Pd3Au3In2 (Pmm2)

This crystal was built from Pd3Cu3In2 (Pm; itself made from Cu by substitution) by replacing Cu by Au.

How was it computed?
Structure relaxed by r2SCAN in the program VASP. Relaxed separately: PBEsol (VASP) and the machine-learned potential PET-OMat-S.

Computing times, on virtual CPUs of a shared Intel Xeon server
Method | k-points | One run
r2SCAN (VASP) | 10×10×5 | not given
r2SCAN (GPAW) | 10×10×5 | 8.6 min on 8 CPUs
PBEsol (VASP) | 10×10×5 | not given
SCAN (VASP) | 10×10×5 | not given
PET-OMat-S | n/a | under 1 s on 1 CPU
One run is the wall time to compute the 8-atom cell from scratch, at fixed geometry with those k-points, plus any analysis of its bands, orbitals and charges, which differs between methods.

The density of states is a broadened average over interpolated bands, and can be 20% or more from the value at the Fermi level itself.

Where are the atoms?
The crystal is orthorhombic (Pmm2). Its primitive cell in fractional coordinates:
a, b, c = 4.204, 3.897, 8.388 Å; α, β, γ = 90°, 90°, 90°
Au 0.5 0 0.2481
Au 0 0 0.4987
Au 0.5 0.5 0.4957
Pd 0 0.5 0.7582
Pd 0.5 0.5 0.9936
Pd 0 0.5 0.2471
In 0 0 0.015
In 0.5 0 0.7435

What does the calculation predict?
Property | r2SCAN | PBEsol | PET-OMat-S
Formation energy (eV/atom) | −0.354 | −0.334 | −0.332
Volume per atom (Å³) | 17.18 | 16.70 | 17.61
Bulk modulus (GPa) | n/a | n/a | 125
Density of states at E_F (states/eV per atom) | 0.36 | 0.36 | n/a

It has no band gap in r2SCAN.

What is known of its stability?
At 0 K, PET-OMat-S finds no imaginary vibration in a supercell of 32 atoms.